Computed properties of LiRbNa2S2 (P4mm)

This crystal was built from CsRbNa2S2 (P4mm) by replacing Cs by Li.

Method
Structure relaxed by HSE06 in the program VASP. Relaxed separately: r2SCAN (VASP) and the machine-learned potential PET-OMAD-S+D3(BJ).

Computing times, on virtual CPUs of a shared Intel Xeon server
Method | k-points | One run
HSE06 (VASP) | 5×5×3 | not given
r2SCAN (VASP) | 5×5×3 | not given
MS2 (GPAW) | 5×5×3 | 49 s on 2 CPUs
PET-OMAD-S+D3(BJ) | n/a | under 1 s on 1 CPU
One run is the wall time to compute the 6-atom cell from scratch, at fixed geometry with those k-points, plus any analysis of its bands, orbitals and charges, which differs between methods.

A machine-learned potential finds that this structure, once disturbed, distorts and gains at least 134 meV per atom. The formation energy's elemental references include the S8 molecule.

Structure
The crystal is tetragonal (P4mm). Its primitive cell in POSCAR format:
LiRbNa2S2
1.0
4.6828 0 0
0 4.6828 0
0 0 6.9403
Na S Rb Li
2 2 1 1
Direct
0.5 0 0.6441
0 0.5 0.6441
0 0 0.3951
0.5 0.5 0.843
0.5 0.5 0.2866
0 0 0.0597

Stability
At 0 K, PBEsol in the program Quantum ESPRESSO finds it unstable, with imaginary vibration at the zone centre (down to 103i cm⁻¹).

Properties
Band gap (eV): HSE06 gives 3.00, r2SCAN gives 2.68
Formation energy (eV/atom): HSE06 gives −1.035, r2SCAN gives −1.164, PET-OMAD-S+D3(BJ) gives −1.093
Volume per atom (Å³): HSE06 gives 25.37, r2SCAN gives 25.06, PET-OMAD-S+D3(BJ) gives 22.95
Harmonic-mean electron mass (m_e): r2SCAN gives 0.355
Harmonic-mean hole mass (m_e): r2SCAN gives 1.03

In HSE06 the gap is direct; the valence edge is mainly S p; the conduction edge is mainly S s and Na s. SOGGA11 in the program VASP disagrees on the harmonic-mean electron mass, giving 0.584 m_e. The hybrid M06-SX in the program VASP has no result, as it failed a test of convergence.